Crystal record: Ni2CuAuSn8 (P4/mmm)

Ni2CuAuSn8 was derived from NiAuIn4 (P4/mmm) by replacing In by Sn, then making a 1 + 1 superlattice of Au and Cu (001) planes.

Method
r2SCAN: meta-GGA DFT (VASP), gave the structure
PBEsol: plane-wave DFT (GPAW), relaxed for itself
MACE-MPA-0: machine-learned potential, relaxed for itself
LDA: plane-wave DFT (VASP), at the r2SCAN geometry

Computing times, on virtual CPUs of a shared Intel Xeon server
Method | k-points | One run
r2SCAN (VASP) | 7×7×3 | not given
r2SCAN (GPAW) | 7×7×3 | 15 min on 8 CPUs
PBEsol (GPAW) | 7×7×3 | 2.7 min on 6 CPUs
LDA (VASP) | 7×7×3 | not given
MACE-MPA-0 | n/a | under 1 s on 1 CPU
One run is the wall time to compute the 12-atom cell from scratch, at fixed geometry with those k-points, plus any analysis of its bands, orbitals and charges, which differs between methods.

The properties listed below are for a state with no moment on Ni. The density of states is a broadened average over interpolated bands, and can be 20% or more from the value at the Fermi level itself.

Properties
Formation energy (eV/atom): r2SCAN gives −0.037, PBEsol gives −0.145, MACE-MPA-0 gives −0.100
Volume per atom (Å³): r2SCAN gives 21.87, PBEsol gives 21.47, MACE-MPA-0 gives 22.93
Bulk modulus (GPa): MACE-MPA-0 gives 72
Density of states within 0.4 eV of E_F (states/eV per atom): r2SCAN gives 0.39, PBEsol gives 0.42, LDA gives 0.44

It has no band gap in r2SCAN, and the states at the Fermi level are mainly Sn p and Ni d.

Stability
At 0 K, MACE-MPA-0 finds no imaginary vibration in a supercell of 48 atoms.

Structure
The crystal is tetragonal (P4/mmm). Its primitive cell in extended XYZ format, in Å:
12
Lattice="4.502 0 0 0 4.502 0 0 0 12.9503" pbc="T T T"
Ni 0 0 0.08
Ni 0 0 6.395
Sn 0 2.251 1.634
Sn 0 2.251 7.928
Sn 0 2.251 4.841
Sn 0 2.251 11.497
Sn 2.251 0 1.634
Sn 2.251 0 7.928
Sn 2.251 0 4.841
Sn 2.251 0 11.497
Cu 2.251 2.251 3.238
Au 2.251 2.251 9.713